Relaxed structures: Zn3GaAlO6

A uniaxial stress strained Zn3GaAlO6 along [0001]. Positive strain is tensile. Indices refer to the conventional cell of the ordered crystal (R3m). The atoms and the rest of the lattice relaxed, so that the only stress is the imposed one.

Zn3GaAlO6 (R3m), -3% uniaxial strain along [0001], relaxed in PBEsol (VASP):
{"group": "R3m", "cell": {"a": 3.185, "c": 40.319}, "sites": [["Al", "3a", 0, 0, 0.0013], ["Ga", "3a", 0, 0, 0.1359], ["O", "3a", 0, 0, 0.087], ["O", "3a", 0, 0, 0.1849], ["O", "3a", 0, 0, 0.3132], ["O", "3a", 0, 0, 0.6894], ["O", "3a", 0, 0, 0.8026], ["O", "3a", 0, 0, 0.9157], ["Zn", "3a", 0, 0, 0.265], ["Zn", "3a", 0, 0, 0.7375], ["Zn", "3a", 0, 0, 0.8676]]}

Zn3GaAlO6 (R3m), -1.5% uniaxial strain along [0001], relaxed in PBEsol (VASP):
{"group": "R3m", "cell": {"a": 3.17, "c": 40.943}, "sites": [["Al", "3a", 0, 0, 0.9987], ["Ga", "3a", 0, 0, 0.8641], ["O", "3a", 0, 0, 0.0845], ["O", "3a", 0, 0, 0.1975], ["O", "3a", 0, 0, 0.3105], ["O", "3a", 0, 0, 0.6869], ["O", "3a", 0, 0, 0.8155], ["O", "3a", 0, 0, 0.9128], ["Zn", "3a", 0, 0, 0.1322], ["Zn", "3a", 0, 0, 0.2627], ["Zn", "3a", 0, 0, 0.7346]]}

Zn3GaAlO6 (R3m), +1.5% uniaxial strain along [0001], relaxed in PBEsol (VASP):
{"group": "R3m", "cell": {"a": 3.144, "c": 42.19}, "sites": [["Al", "3a", 0, 0, 0.9986], ["Ga", "3a", 0, 0, 0.8641], ["O", "3a", 0, 0, 0.0848], ["O", "3a", 0, 0, 0.1977], ["O", "3a", 0, 0, 0.3104], ["O", "3a", 0, 0, 0.687], ["O", "3a", 0, 0, 0.816], ["O", "3a", 0, 0, 0.9125], ["Zn", "3a", 0, 0, 0.1317], ["Zn", "3a", 0, 0, 0.2632], ["Zn", "3a", 0, 0, 0.734]]}

Zn3GaAlO6 (R3m), +3% uniaxial strain along [0001], relaxed in PBEsol (VASP):
{"group": "R3m", "cell": {"a": 3.132, "c": 42.813}, "sites": [["Al", "3a", 0, 0, 0.0015], ["Ga", "3a", 0, 0, 0.1359], ["O", "3a", 0, 0, 0.0875], ["O", "3a", 0, 0, 0.1838], ["O", "3a", 0, 0, 0.313], ["O", "3a", 0, 0, 0.6896], ["O", "3a", 0, 0, 0.8022], ["O", "3a", 0, 0, 0.915], ["Zn", "3a", 0, 0, 0.2663], ["Zn", "3a", 0, 0, 0.7366], ["Zn", "3a", 0, 0, 0.8685]]}

Zn3GaAlO6 (R3m), +3% uniaxial strain along [0001], other dimensions held, relaxed in PBEsol (VASP):
{"group": "R3m", "cell": {"a": 3.156, "c": 42.813}, "sites": [["Al", "3a", 0, 0, 0.0014], ["Ga", "3a", 0, 0, 0.1359], ["O", "3a", 0, 0, 0.0875], ["O", "3a", 0, 0, 0.1839], ["O", "3a", 0, 0, 0.3131], ["O", "3a", 0, 0, 0.6896], ["O", "3a", 0, 0, 0.8023], ["O", "3a", 0, 0, 0.9151], ["Zn", "3a", 0, 0, 0.2662], ["Zn", "3a", 0, 0, 0.7367], ["Zn", "3a", 0, 0, 0.8683]]}
